Orthorhombic IrRh2In3 from first principles

The starting structure is a calculated one from the Alexandria database (agm005721715).

Method
The geometry is from r2SCAN (our DFT code, 500 eV cutoff) under symmetry constraints. Single-point runs followed with the hybrid HSE06 (our DFT code). Values from PBEsol (our DFT code) and the machine-learned potential PET-OMat-S follow a separate relaxation.

Computing times, on virtual CPUs of a shared AMD EPYC server
Method | k-points | One run
r2SCAN (our DFT code) | 8×8×5 | 1.7 min on 1 CPU
r2SCAN (VASP) | 8×8×5 | not given
PBEsol (our DFT code) | 8×8×5 | 66 s on 1 CPU
r2SCAN+SOC (our DFT code) | 8×8×5 | 72 s on 4 CPUs
HSE06 (our DFT code) | 8×8×5 | 54 s on 16 CPUs
HSE12s (our DFT code) | 8×8×5 | 49 s on 16 CPUs
PET-OMat-S | n/a | under 1 s on 1 CPU
One run is the wall time to compute the 12-atom cell from scratch, at fixed geometry with those k-points, plus any analysis of its bands, orbitals and charges, which differs between methods.

HSE06 tends to make a metal's bands too wide and its moments too large, so a GGA is often nearer to measurement. The density of states is a broadened average over interpolated bands, and can be 20% or more from the value at the Fermi level itself.

Structure
The crystal is orthorhombic (Cmmm). Its primitive cell in extended XYZ format, in Å:
12
Lattice="2.2108 -6.6247 0 2.2108 6.6247 0 0 0 6.7799" pbc="T T T"
Rh 0 0 0
Rh 0 0 3.39
Rh 2.211 -2.207 0
Rh 2.211 2.207 0
In 2.211 0 1.687
In 2.211 0 5.093
In 2.211 -4.422 1.677
In 2.211 4.422 5.102
In 2.211 4.422 1.677
In 2.211 -4.422 5.102
Ir 2.211 -2.212 3.39
Ir 2.211 2.212 3.39

Properties
Property | r2SCAN | HSE06 | PBEsol | PET-OMat-S
Formation energy (eV/atom) | −0.394 | n/a | −0.307 | −0.287
Volume per atom (Å³) | 16.55 | n/a | 16.32 | 17.06
Bulk modulus (GPa) | n/a | n/a | 183 | 154
Density of states within 0.4 eV of E_F (states/eV per atom) | 0.34 | 0.26 | 0.35 | n/a
Shear modulus (GPa) | n/a | n/a | 67 | 50
Debye temperature from elasticity (K) | n/a | n/a | 303 | 266
Highest phonon at Γ (cm⁻¹) | n/a | n/a | 198 | 185

It has no band gap in r2SCAN, and the states at the Fermi level are mainly Rh d and Ir d. It has none in HSE06 or HSE12s either.

Stability
At 0 K, PBEsol finds no imaginary vibration at the zone centre.